Relaxed structures: YC2

In YC2, every Y atom was replaced by Sr, La, Gd or Lu. Each began in the structure of YC2, and the atoms and the lattice relaxed within its symmetry.

YC2 (I4/mmm), relaxed in rev-vdW-DF2 (Quantum ESPRESSO):
{"group": "I4/mmm", "cell": {"a": 3.65, "c": 6.175}, "sites": [["C", "4e", 0, 0, 0.3946], ["Y", "2a", 0, 0, 0]]}

YC2 (I4/mmm), relaxed in optB88-vdW (CP2K):
{"group": "I4/mmm", "cell": {"a": 3.668, "c": 6.165}, "sites": [["C", "4e", 0, 0, 0.3949], ["Y", "2a", 0, 0, 0]]}

LaC2 (I4/mmm), relaxed in rev-vdW-DF2 (Quantum ESPRESSO):
{"group": "I4/mmm", "cell": {"a": 3.922, "c": 6.562}, "sites": [["C", "4e", 0, 0, 0.4012], ["La", "2a", 0, 0, 0]]}

GdC2 (I4/mmm), spin-polarized, not the ground state, relaxed in r2SCAN (VASP):
{"group": "I4/mmm", "cell": {"a": 3.724, "c": 6.26}, "sites": [["C", "4e", 0, 0, 0.3966], ["Gd", "2a", 0, 0, 0]]}

LuC2 (I4/mmm), relaxed in PBEsol (VASP):
{"group": "I4/mmm", "cell": {"a": 3.518, "c": 6.0}, "sites": [["C", "4e", 0, 0, 0.391], ["Lu", "2a", 0, 0, 0]]}

LuC2 (I4/mmm), relaxed in r2SCAN (VASP):
{"group": "I4/mmm", "cell": {"a": 3.566, "c": 6.034}, "sites": [["C", "4e", 0, 0, 0.3922], ["Lu", "2a", 0, 0, 0]]}

LuC2 (I4/mmm), relaxed in optB88-vdW (CP2K):
{"group": "I4/mmm", "cell": {"a": 3.559, "c": 6.022}, "sites": [["C", "4e", 0, 0, 0.3919], ["Lu", "2a", 0, 0, 0]]}

LaC2 (I4/mmm), held on the lattice of YC2, relaxed in PBEsol (VASP):
{"group": "I4/mmm", "cell": {"a": 3.624, "c": 6.149}, "sites": [["C", "4e", 0, 0, 0.3959], ["La", "2a", 0, 0, 0]]}

LaC2 (I4/mmm), held on the lattice of YC2, relaxed in r2SCAN (VASP):
{"group": "I4/mmm", "cell": {"a": 3.676, "c": 6.184}, "sites": [["C", "4e", 0, 0, 0.397], ["La", "2a", 0, 0, 0]]}
